Relaxed structures: SrAu2AgAl2

In SrAu2AgAl2, a fraction x of the Ag atoms was replaced by Zn. Every composition used one cell of 12 atoms with 2 of these sites, and the atoms and the lattice relaxed.

SrAu2AgAl2 (C2/m), relaxed in r2SCAN (our DFT code):
{"group": "C2/m", "cell": {"a": 7.637, "b": 4.429, "c": 7.512, "beta": 90.07}, "sites": [["Ag", "2c", 0, 0, 0.5], ["Al", "4i", 0.1672, 0.5, 0.3384], ["Au", "4i", 0.1669, 0.5, 0.7047], ["Sr", "2a", 0, 0, 0]]}

SrAu2AgAl2 (C2/m), relaxed in PBEsol (our DFT code):
{"group": "C2/m", "cell": {"a": 7.609, "b": 4.414, "c": 7.384, "beta": 90.08}, "sites": [["Ag", "2c", 0, 0, 0.5], ["Al", "4i", 0.1673, 0.5, 0.3361], ["Au", "4i", 0.1668, 0.5, 0.7061], ["Sr", "2a", 0, 0, 0]]}

SrAu2AgAl2 (C2/m), relaxed in vdW-DF2 (VASP):
{"group": "C2/m", "cell": {"a": 7.918, "b": 4.567, "c": 7.722, "beta": 90.13}, "sites": [["Ag", "2c", 0, 0, 0.5], ["Al", "4i", 0.1672, 0.5, 0.3317], ["Au", "4i", 0.1662, 0.5, 0.7185], ["Sr", "2a", 0, 0, 0]]}

SrAu2AgAl2 (C2/m), relaxed in HSE06 (our DFT code):
{"group": "C2/m", "cell": {"a": 7.676, "b": 4.451, "c": 7.519, "beta": 90.11}, "sites": [["Ag", "2c", 0, 0, 0.5], ["Al", "4i", 0.1674, 0.5, 0.3357], ["Au", "4i", 0.1668, 0.5, 0.7024], ["Sr", "2a", 0, 0, 0]]}

Sr2Au4ZnAgAl4 (C2/m), relaxed in PBEsol (our DFT code):
{"group": "C2/m", "cell": {"a": 16.564, "b": 4.381, "c": 7.625, "beta": 117.22}, "sites": [["Ag", "2a", 0, 0, 0], ["Al", "4i", 0.081, 0.5, 0.247], ["Al", "4i", 0.0868, 0, 0.757], ["Au", "4i", 0.0975, 0, 0.4362], ["Au", "4i", 0.1037, 0.5, 0.9359], ["Sr", "4i", 0.2499, 0, 0.2533], ["Zn", "2d", 0, 0.5, 0.5]]}

Sr2Au4ZnAgAl4 (C2/m), relaxed in vdW-DF2 (VASP):
{"group": "C2/m", "cell": {"a": 17.304, "b": 4.543, "c": 7.907, "beta": 116.86}, "sites": [["Ag", "2d", 0, 0.5, 0.5], ["Al", "4i", 0.0833, 0, 0.7501], ["Al", "4i", 0.0879, 0.5, 0.2585], ["Au", "4i", 0.1045, 0.5, 0.9434], ["Au", "4i", 0.1095, 0, 0.4425], ["Sr", "4i", 0.2497, 0.5, 0.7524], ["Zn", "2a", 0, 0, 0]]}

Sr2Au4ZnAgAl4 (C2/m), relaxed in HSE06 (our DFT code):
{"group": "C2/m", "cell": {"a": 16.849, "b": 4.414, "c": 7.685, "beta": 116.98}, "sites": [["Ag", "2d", 0, 0.5, 0.5], ["Al", "4i", 0.0816, 0, 0.7473], ["Al", "4i", 0.0873, 0.5, 0.2576], ["Au", "4i", 0.0955, 0.5, 0.9346], ["Au", "4i", 0.1016, 0, 0.4334], ["Sr", "4i", 0.2499, 0.5, 0.7529], ["Zn", "2a", 0, 0, 0]]}

SrAu2ZnAl2 (C2/m), relaxed in r2SCAN (our DFT code):
{"group": "C2/m", "cell": {"a": 7.616, "b": 4.374, "c": 7.479, "beta": 90.11}, "sites": [["Al", "4i", 0.1672, 0.5, 0.3295], ["Au", "4i", 0.1654, 0.5, 0.6944], ["Sr", "2a", 0, 0, 0], ["Zn", "2c", 0, 0, 0.5]]}

SrAu2ZnAl2 (C2/m), relaxed in PBEsol (our DFT code):
{"group": "C2/m", "cell": {"a": 7.601, "b": 4.362, "c": 7.367, "beta": 90.12}, "sites": [["Al", "4i", 0.1672, 0.5, 0.3256], ["Au", "4i", 0.1652, 0.5, 0.695], ["Sr", "2a", 0, 0, 0], ["Zn", "2c", 0, 0, 0.5]]}
